TaNbFe2Ni4 (Pmma)

This crystal was modelled from TaFeNi2 (Amm2; itself a constructed crystal) by relaxing it anew from a structure of space group P4/mmm, then making a 2 + 2 superlattice of Ta and Nb (110) planes.

Structure relaxed by PBEsol in the program VASP.

Computing times, on virtual CPUs of a shared Intel Xeon server
Method | k-points | One run
PBEsol (VASP) | 9×7×4 | 4.5 min on 16 CPUs
One run is the wall time to compute the 16-atom cell from scratch, at fixed geometry with those k-points, plus any analysis of its bands, orbitals and charges, which differs between methods.

The anisotropy is the energy with the spins across an axis, as a mean over such directions, less that with them along it. Here that axis is the orthorhombic axis of 3.75 Å. It is the spin-orbit part alone, with no dipolar or shape energy, for a perfectly ordered crystal at 0 K, from the magnetic force theorem on a finer k-mesh than the one listed (in the first method, 17×13×7). In tests on 17 metals, PBEsol gave the measured sign for 16, but came within a factor of two for only 10. Bulk TaNbFe2Ni4 (2 + 2 superlattice) was computed with parallel spins. At its relaxed geometry under PBEsol, one antiparallel start ends about 15 meV per magnetic atom higher, and no other order was tried. The k-mesh alone can make changes of about 3% in the density of states, so its trend here is hardly resolved.

{"space_group": "Pmma (No. 51)", "abc_angstrom": [5.027, 3.746, 10.054], "angles": [90, 90, 90], "sites": [["Fe", "2e", 0.25, 0, 0.6244], ["Fe", "2e", 0.25, 0, 0.1256], ["Ni", "2d", 0, 0.5, 0.5], ["Ni", "2b", 0, 0.5, 0], ["Ni", "4j", 0.5, 0.5, 0.2499], ["Nb", "2e", 0.25, 0, 0.375], ["Ta", "2e", 0.75, 0, 0.125]]}

Property | PBEsol
Formation energy (eV/atom) | −0.243
Spin moment per atom (μB) | 0.20
Volume per atom (Å³) | 11.83
Magnetocrystalline anisotropy (positive for an easy axis), in meV/atom | 0.005

It has no band gap in PBEsol, and the states at the Fermi level are mainly Fe d and Ni d.